Cd2Y4Au4ZnAgIn6 (Imm2)

Cd2Y4Au4ZnAgIn6 was built from CaY2Au2AgIn3 (Amm2) by rearranging the Ca and Y atoms into a pattern of space group Imm2, then replacing 50% of the Ag by Zn in an ordered pattern, then replacing Ca by Cd.

The DFT code relaxed the cell in r2SCAN, with the DFT code's soft PAW datasets, plane waves to 500 eV, Gaussian smearing of 0.1 eV. A copy was also relaxed with the hybrid HSE06, PBEsol and the machine-learned potential SevenNet-l3i5.

Computing times, on virtual CPUs of a shared AMD EPYC server
Method | k-points | One run
r2SCAN | 5×5×5 | 2.3 min on 2 CPUs
PBEsol | 5×5×5 | 3 min on 1 CPU
r2SCAN+rVV10 | 5×5×5 | 78 s on 2 CPUs
HISS | 5×5×5 | 87 s on 16 CPUs
HSE06 | 5×5×5 | 1.9 min on 16 CPUs
SevenNet-l3i5 | n/a | under 1 s on 1 CPU
One run is the wall time to compute the 18-atom cell from scratch, at fixed geometry with those k-points, plus any analysis of its bands, orbitals and charges, which differs between methods.

HSE06 tends to make a metal's bands too wide and its moments too large, so a GGA is often nearer to measurement. The density of states is a broadened average over interpolated bands, and can be 20% or more from the value at the Fermi level itself.

Orthorhombic, Imm2 (No. 44), with a = 7.580 Å, b = 13.568 Å, c = 7.775 Å
Y 2a (0, 0, 0.009), 2b (1/2, 0, 0.004), 4d (0, 0.2987, 0.113)
Cd 4d (0, 0.1953, 0.606)
Zn 2a (0, 0, 0.406)
Ag 2b (1/2, 0, 0.407)
In 4c (0.250, 0, 0.672), 8e (0.256, 0.1349, 0.276)
Au 8e (0.250, 0.3333, 0.410)

Property | r2SCAN | HSE06 | PBEsol | SevenNet-l3i5
Formation energy (eV/atom) | −0.547 | −0.536 | −0.505 | −0.480
Volume per atom (Å³) | 22.21 | 22.36 | 21.56 | 22.76
Density of states within 0.4 eV of E_F (states/eV per atom) | 0.31 | 0.25 | 0.33 | n/a

It has no band gap in r2SCAN, and the states at the Fermi level are mainly Y d and In p. It has none in HISS or HSE06 either.